Relaxed structures: Fe6CoPdNi2

A uniaxial stress strained Fe6CoPdNi2 along [100]. Positive strain is tensile. The atoms and the rest of the lattice relaxed, so that the only stress is the imposed one.

Fe6CoPdNi2 (P4mm), spin-polarized, relaxed in PBEsol (VASP):
{"group": "P4mm", "cell": {"a": 2.639, "c": 16.402}, "sites": [["Co", "1b", 0.5, 0.5, 0.192], ["Fe", "1a", 0, 0, 0.1005], ["Fe", "1a", 0, 0, 0.2869], ["Fe", "1a", 0, 0, 0.486], ["Fe", "1a", 0, 0, 0.7145], ["Fe", "1a", 0, 0, 0.912], ["Fe", "1b", 0.5, 0.5, 0.0066], ["Ni", "1b", 0.5, 0.5, 0.3855], ["Ni", "1b", 0.5, 0.5, 0.8157], ["Pd", "1b", 0.5, 0.5, 0.6001]]}

Fe6CoPdNi2 (P4mm), -3% uniaxial strain along [100], spin-polarized, relaxed in PBEsol (VASP):
{"group": "Pmm2", "cell": {"a": 2.559, "b": 2.561, "c": 17.413}, "sites": [["Co", "1d", 0.5, 0.5, 0.8036], ["Fe", "1a", 0, 0, 0.0956], ["Fe", "1a", 0, 0, 0.2901], ["Fe", "1a", 0, 0, 0.5123], ["Fe", "1a", 0, 0, 0.7075], ["Fe", "1a", 0, 0, 0.8943], ["Fe", "1d", 0.5, 0.5, 0.9937], ["Ni", "1d", 0.5, 0.5, 0.1918], ["Ni", "1d", 0.5, 0.5, 0.6099], ["Pd", "1d", 0.5, 0.5, 0.4012]]}

Fe6CoPdNi2 (P4mm), -1.5% uniaxial strain along [100], spin-polarized, relaxed in PBEsol (VASP):
{"group": "Pmm2", "cell": {"a": 2.6, "b": 2.626, "c": 16.679}, "sites": [["Co", "1d", 0.5, 0.5, 0.1919], ["Fe", "1a", 0, 0, 0.1009], ["Fe", "1a", 0, 0, 0.2881], ["Fe", "1a", 0, 0, 0.4866], ["Fe", "1a", 0, 0, 0.7137], ["Fe", "1a", 0, 0, 0.9109], ["Fe", "1d", 0.5, 0.5, 0.0066], ["Ni", "1d", 0.5, 0.5, 0.3868], ["Ni", "1d", 0.5, 0.5, 0.8144], ["Pd", "1d", 0.5, 0.5, 0.6001]]}

Fe6CoPdNi2 (P4mm), +1.5% uniaxial strain along [100], spin-polarized, relaxed in PBEsol (VASP):
{"group": "Pmm2", "cell": {"a": 2.654, "b": 2.68, "c": 16.138}, "sites": [["Co", "1d", 0.5, 0.5, 0.8076], ["Fe", "1a", 0, 0, 0.0874], ["Fe", "1a", 0, 0, 0.2849], ["Fe", "1a", 0, 0, 0.5146], ["Fe", "1a", 0, 0, 0.7138], ["Fe", "1a", 0, 0, 0.8996], ["Fe", "1d", 0.5, 0.5, 0.9934], ["Ni", "1d", 0.5, 0.5, 0.1832], ["Ni", "1d", 0.5, 0.5, 0.6155], ["Pd", "1d", 0.5, 0.5, 0.3999]]}

Fe6CoPdNi2 (P4mm), +3% uniaxial strain along [100], spin-polarized, relaxed in PBEsol (VASP):
{"group": "Pmm2", "cell": {"a": 2.674, "b": 2.719, "c": 15.837}, "sites": [["Co", "1d", 0.5, 0.5, 0.8071], ["Fe", "1a", 0, 0, 0.087], ["Fe", "1a", 0, 0, 0.2843], ["Fe", "1a", 0, 0, 0.5153], ["Fe", "1a", 0, 0, 0.7141], ["Fe", "1a", 0, 0, 0.8997], ["Fe", "1d", 0.5, 0.5, 0.9936], ["Ni", "1d", 0.5, 0.5, 0.1823], ["Ni", "1d", 0.5, 0.5, 0.6166], ["Pd", "1d", 0.5, 0.5, 0.4]]}

Fe6CoPdNi2 (P4mm), +3% uniaxial strain along [100], other dimensions held, spin-polarized, relaxed in PBEsol (VASP):
{"group": "Pmm2", "cell": {"a": 2.64, "b": 2.719, "c": 16.404}, "sites": [["Co", "1d", 0.5, 0.5, 0.8078], ["Fe", "1a", 0, 0, 0.0876], ["Fe", "1a", 0, 0, 0.2852], ["Fe", "1a", 0, 0, 0.5144], ["Fe", "1a", 0, 0, 0.7138], ["Fe", "1a", 0, 0, 0.8992], ["Fe", "1d", 0.5, 0.5, 0.9932], ["Ni", "1d", 0.5, 0.5, 0.1833], ["Ni", "1d", 0.5, 0.5, 0.6155], ["Pd", "1d", 0.5, 0.5, 0.4]]}
